Relaxed structures: InSe

A uniaxial stress strained InSe along [0001]. Positive strain is tensile. The atoms and the rest of the lattice relaxed, so that the only stress is the imposed one.

InSe (R3m), -1% uniaxial strain along [0001], relaxed in PBE+D3(BJ) (VASP):
{"group": "R3m", "cell": {"a": 4.045, "c": 24.669}, "sites": [["In", "3a", 0, 0, 0.0004], ["In", "3a", 0, 0, 0.8874], ["Se", "3a", 0, 0, 0.169], ["Se", "3a", 0, 0, 0.3856]]}

InSe (R3m), -2% uniaxial strain along [0001], relaxed in PBE+D3(BJ) (VASP):
{"group": "R3m", "cell": {"a": 4.053, "c": 24.419}, "sites": [["In", "3a", 0, 0, 0.0009], ["In", "3a", 0, 0, 0.8869], ["Se", "3a", 0, 0, 0.1683], ["Se", "3a", 0, 0, 0.3862]]}

InSe (R3m), -3% uniaxial strain along [0001], relaxed in PBE+D3(BJ) (VASP):
{"group": "R3m", "cell": {"a": 4.062, "c": 24.17}, "sites": [["In", "3a", 0, 0, 0.0013], ["In", "3a", 0, 0, 0.8864], ["Se", "3a", 0, 0, 0.1677], ["Se", "3a", 0, 0, 0.3868]]}

InSe (R3m), -3% uniaxial strain along [0001], other dimensions held, relaxed in PBE+D3(BJ) (VASP):
{"group": "R3m", "cell": {"a": 4.038, "c": 24.17}, "sites": [["In", "3a", 0, 0, 0.0012], ["In", "3a", 0, 0, 0.8865], ["Se", "3a", 0, 0, 0.1674], ["Se", "3a", 0, 0, 0.3872]]}
